Crystal record: LuMnRuGe2 (I-4m2)

This crystal was derived from YMnRuGe2 (I-4m2) by replacing Y by Lu.

How was it computed?
The geometry is from PBEsol (VASP, 500 eV cutoff) under symmetry constraints. Values from the machine-learned potential MACE-MPA-0 and r2SCAN (GPAW) follow a separate relaxation.

Computing times, on virtual CPUs of a shared Intel Xeon server
Method | k-points | One run
PBEsol (VASP) | 10×10×10 | not given
r2SCAN (GPAW) | 10×10×10 | 8.3 min on 8 CPUs
MS-PBEl (VASP) | 10×10×10 | not given
MACE-MPA-0 | n/a | under 1 s on 1 CPU
PBEsol+DMFT (w2dynamics) | 12×12×12 | not given
One run is the wall time to compute the 5-atom cell from scratch, at fixed geometry with those k-points, plus any analysis of its bands, orbitals and charges, which differs between methods. DMFT's k-points and times are for primitive cells, which can have fewer atoms, and one run covers its bands and all the iterations of its loop.

The formation energy's elemental references include antiferromagnetic fcc Mn. Bulk LuMnRuGe2 was computed with parallel spins. At its relaxed geometry under PBEsol, one antiparallel start ends about 120 meV per magnetic atom higher, and no other order was tried.

Where are the atoms?
The crystal is tetragonal (I-4m2). Its primitive cell in JSON:
{"lattice_angstrom": [[0.0, -3.9613, 0.0], [-3.9613, 0.0, 0.0], [1.9806, -1.9806, -5.2343]], "species": ["Mn", "Ge", "Ge", "Lu", "Ru"], "fractional": [[0.25, 0.25, 0.5], [0.3824, 0.6176, 0.2351], [0.6176, 0.3824, 0.7649], [0.0, 0.0, 0.0], [0.75, 0.75, 0.5]]}

What does the calculation predict?
Formation energy (eV/atom): PBEsol gives −0.541, MACE-MPA-0 gives −0.559, r2SCAN gives −0.622
Spin moment per atom (μB): PBEsol gives 0.54, r2SCAN gives 0.57
Volume per atom (Å³): PBEsol gives 16.43, MACE-MPA-0 gives 16.91, r2SCAN gives 16.91
Bulk modulus (GPa): MACE-MPA-0 gives 134

It has no band gap in PBEsol, and the states at the Fermi level are mainly Mn d and Ru d. OFR2 in the program VASP has no result, as it failed a test of convergence. Dynamical mean-field theory (PBEsol+DMFT in w2dynamics; U = 6 eV and J = 0.76 eV on Mn d; U = 4.7 eV and J = 0.62 eV on Ru d; no 4f states) describes the paramagnet at 600 K. Such results depend on U and J. The paramagnet is a bad metal, in which d electrons of Mn scatter too strongly to form quasiparticles, so it has no mass enhancement. It has unscreened d moments of up to 2.7 μB.

What is known of its stability?
At 0 K, MACE-MPA-0 finds no imaginary vibration in a supercell of 40 atoms.